Relaxed structures: TiV7

One point defect at a time was put into TiV7: V-on-Ti antisite; V vacancy (next to 1 Ti and 7 V); V vacancy (next to 1 Ti and 13 V). The perfect cell has 32 atoms. Its lattice was held, and the atoms relaxed.

TiV7 (R-3m), relaxed in r2SCAN:
{"group": "R-3m", "cell": {"a": 8.536, "c": 10.424}, "sites": [["Ti", "6c", 0, 0, 0.1298], ["V", "6c", 0, 0, 0.3802], ["V", "18h", 0.0059, 0.5029, 0.1234], ["V", "18h", 0.0063, 0.5031, 0.3738]]}

A neutral V-on-Ti antisite in TiV7 (R-3m), 32-atom cell, relaxed in r2SCAN:
{"group": "R3m", "cell": {"a": 8.536, "c": 20.849}, "sites": [["Ti", "3a", 0, 0, 0.435], ["Ti", "3a", 0, 0, 0.5653], ["Ti", "3a", 0, 0, 0.9376], ["V", "3a", 0, 0, 0.0644], ["V", "3a", 0, 0, 0.1863], ["V", "3a", 0, 0, 0.3094], ["V", "3a", 0, 0, 0.6916], ["V", "3a", 0, 0, 0.8103], ["V", "9b", 0.0017, 0.5008, 0.6876], ["V", "9b", 0.0054, 0.5027, 0.8135], ["V", "9b", 0.0064, 0.5032, 0.3132], ["V", "9b", 0.0088, 0.5044, 0.9386], ["V", "9b", 0.1682, 0.3363, 0.7705], ["V", "9b", 0.1695, 0.339, 0.895], ["V", "9b", 0.17, 0.3399, 0.3951], ["V", "9b", 0.1702, 0.3405, 0.52]]}

A neutral V-on-Ti antisite in TiV7 (R-3m), 32-atom cell, relaxed in PBEsol:
{"group": "R3m", "cell": {"a": 8.451, "c": 20.726}, "sites": [["Ti", "3a", 0, 0, 0.4353], ["Ti", "3a", 0, 0, 0.5648], ["Ti", "3a", 0, 0, 0.9378], ["V", "3a", 0, 0, 0.0642], ["V", "3a", 0, 0, 0.1865], ["V", "3a", 0, 0, 0.31], ["V", "3a", 0, 0, 0.6909], ["V", "3a", 0, 0, 0.8107], ["V", "9b", 0.0015, 0.5007, 0.6877], ["V", "9b", 0.0054, 0.5027, 0.8132], ["V", "9b", 0.0057, 0.5029, 0.3131], ["V", "9b", 0.0078, 0.5039, 0.9385], ["V", "9b", 0.1678, 0.3357, 0.7705], ["V", "9b", 0.1693, 0.3386, 0.8951], ["V", "9b", 0.1696, 0.3392, 0.3952], ["V", "9b", 0.17, 0.34, 0.52]]}

A neutral V vacancy (next to 1 Ti and 7 V) in TiV7 (R-3m), 32-atom cell, relaxed in r2SCAN:
{"group": "R3m", "cell": {"a": 8.536, "c": 20.849}, "sites": [["Ti", "3a", 0, 0, 0.0851], ["Ti", "3a", 0, 0, 0.4316], ["Ti", "3a", 0, 0, 0.5588], ["Ti", "3a", 0, 0, 0.942], ["V", "3a", 0, 0, 0.2978], ["V", "3a", 0, 0, 0.6876], ["V", "3a", 0, 0, 0.8143], ["V", "9b", 0.0019, 0.501, 0.0616], ["V", "9b", 0.0035, 0.5018, 0.3114], ["V", "9b", 0.0132, 0.5066, 0.8174], ["V", "9b", 0.0188, 0.5094, 0.4333], ["V", "9b", 0.1672, 0.3343, 0.0213], ["V", "9b", 0.1701, 0.3402, 0.2752], ["V", "9b", 0.1715, 0.343, 0.5195], ["V", "9b", 0.1781, 0.3563, 0.8915]]}

A neutral V vacancy (next to 1 Ti and 7 V) in TiV7 (R-3m), 32-atom cell, relaxed in PBEsol:
{"group": "R3m", "cell": {"a": 8.451, "c": 20.726}, "sites": [["Ti", "3a", 0, 0, 0.0838], ["Ti", "3a", 0, 0, 0.4323], ["Ti", "3a", 0, 0, 0.559], ["Ti", "3a", 0, 0, 0.9414], ["V", "3a", 0, 0, 0.3], ["V", "3a", 0, 0, 0.6876], ["V", "3a", 0, 0, 0.8142], ["V", "9b", 0.0022, 0.5011, 0.0616], ["V", "9b", 0.0024, 0.5012, 0.3116], ["V", "9b", 0.0121, 0.5061, 0.8165], ["V", "9b", 0.0182, 0.5091, 0.4339], ["V", "9b", 0.1673, 0.3347, 0.0211], ["V", "9b", 0.1701, 0.3402, 0.2744], ["V", "9b", 0.1711, 0.3423, 0.5197], ["V", "9b", 0.1779, 0.3558, 0.8919]]}

A neutral V vacancy (next to 1 Ti and 13 V) in TiV7 (R-3m), 32-atom cell, relaxed in r2SCAN:
31
Lattice="-4.2682 7.3927 0 4.2682 7.3927 0 0 -4.9285 -6.9495" pbc="T T T"
V 2.107 3.712 -6.628
V -2.028 3.703 -6.542
V 0.047 7.297 -6.542
V -0.055 0.032 -6.439
V 0.006 2.387 -5.687
V 2.204 6.194 -5.687
Ti 0.03 9.839 -5.686
V -2.142 6.165 -5.63
Ti 0.107 4.867 -4.806
V -0.045 -2.456 -4.715
V 2.104 1.267 -4.715
V -2.106 1.216 -4.544
V 0.061 -0.035 -3.975
V -2.168 3.811 -3.951
V -0.116 7.364 -3.951
V 2.214 3.65 -3.907
V -0.092 2.46 -3.053
V 2.092 6.243 -3.053
V -2.2 6.199 -2.979
V 0.149 9.771 -3.001
V -2.146 8.633 -2.17
V -0.013 12.327 -2.17
Ti -0.037 4.95 -2.071
Ti -0.381 0.22 -1.475
V -2.144 3.468 -1.362
V 2.209 3.653 -1.374
V 0.193 7.515 -1.362
V -0.04 9.88 -0.458
V -2.168 6.18 -0.406
V 0.139 2.563 -0.335
V 2.118 5.991 -0.335

A neutral V vacancy (next to 1 Ti and 13 V) in TiV7 (R-3m), 32-atom cell, relaxed in PBEsol:
31
Lattice="-4.2257 7.3192 0 4.2257 7.3192 0 0 -4.8795 -6.9088" pbc="T T T"
V 2.087 3.675 -6.572
V -2.026 3.656 -6.505
V 0.046 7.246 -6.505
V -0.051 0.029 -6.415
V 0.006 2.369 -5.648
V -2.118 6.103 -5.597
V 2.177 6.13 -5.648
Ti 0.027 9.744 -5.643
Ti 0.098 4.823 -4.771
V -0.038 -2.435 -4.69
V 2.09 1.251 -4.69
V -2.085 1.204 -4.55
V 0.058 -0.033 -3.951
V 2.19 3.615 -3.877
V -2.141 3.758 -3.928
V -0.099 7.294 -3.928
V -0.082 2.43 -3.034
V -2.174 6.134 -2.963
V 2.08 6.175 -3.034
V 0.143 9.676 -2.978
V -2.121 8.546 -2.155
V -0.01 12.202 -2.155
Ti -0.029 4.896 -2.074
Ti -0.368 0.212 -1.456
V 2.182 3.619 -1.356
V -2.122 3.455 -1.349
V 0.173 7.43 -1.349
V -2.146 6.118 -0.417
V -0.037 9.78 -0.446
V 0.12 2.533 -0.34
V 2.092 5.949 -0.34
